Tetragonal MoRe8 from first principles

This crystal was built from MoCr8 (I4/mmm) by replacing Cr by Re.

How was it computed?
Our DFT code relaxed the cell in r2SCAN, with our DFT code's soft PAW datasets, plane waves to 500 eV, Gaussian smearing of 0.1 eV. A copy was also relaxed with the hybrid HSE06 (our DFT code), PBEsol (our DFT code) and the machine-learned potential PET-OMat-S.

Computing times, on virtual CPUs of a shared AMD EPYC server
Method | k-points | One run
r2SCAN (our DFT code) | 11×11×11 | 2.4 min on 1 CPU
r2SCAN (VASP) | 11×11×11 | not given
PBEsol (our DFT code) | 11×11×11 | 88 s on 1 CPU
r2SCAN (our DFT code, second run) | 11×11×11 | 1.7 min on 1 CPU
HSE06 (our DFT code) | 10×10×10 | 65 s on 16 CPUs
PET-OMat-S | n/a | under 1 s on 1 CPU
One run is the wall time to compute the 9-atom cell from scratch, at fixed geometry with those k-points, plus any analysis of its bands, orbitals and charges, which differs between methods.

A machine-learned potential finds that this structure, once disturbed, distorts and gains at least 229 meV per atom. HSE06 tends to make a metal's bands too wide and its moments too large, so a GGA is often nearer to measurement. The density of states is a broadened average over interpolated bands, and can be 20% or more from the value at the Fermi level itself.

Where are the atoms?
data_MoRe8
_symmetry_space_group_name_H-M 'I4/mmm'
_symmetry_Int_Tables_number 139
_cell_length_a 9.311
_cell_length_b 9.311
_cell_length_c 3.096
_cell_angle_alpha 90
_cell_angle_beta 90
_cell_angle_gamma 90
loop_
_atom_site_label
_atom_site_fract_x
_atom_site_fract_y
_atom_site_fract_z
Re1 0.3332 0.3332 0
Re2 0 0.3337 0
Mo1 0 0 0

What does the calculation predict?
Property | Method and value
Formation energy (eV/atom) | r2SCAN gives 0.225, HSE06 gives 0.218, PBEsol gives 0.272, PET-OMat-S gives 0.282
Volume per atom (Å³) | r2SCAN gives 14.91, HSE06 gives 14.75, PBEsol gives 14.74, PET-OMat-S gives 15.26
Density of states at E_F (states/eV per atom) | r2SCAN gives 0.94, HSE06 gives 0.75, PBEsol gives 1.01
Highest phonon at Γ (cm⁻¹) | r2SCAN gives 212, PBEsol gives 211, PET-OMat-S gives 197

It has no band gap in r2SCAN, and the states at the Fermi level are mainly Re d. It has none in HSE06 either.

What is known of its stability?
At 0 K, r2SCAN finds it unstable, with imaginary vibration at the zone centre (down to 73i cm⁻¹). In r2SCAN it is unstable against its elements.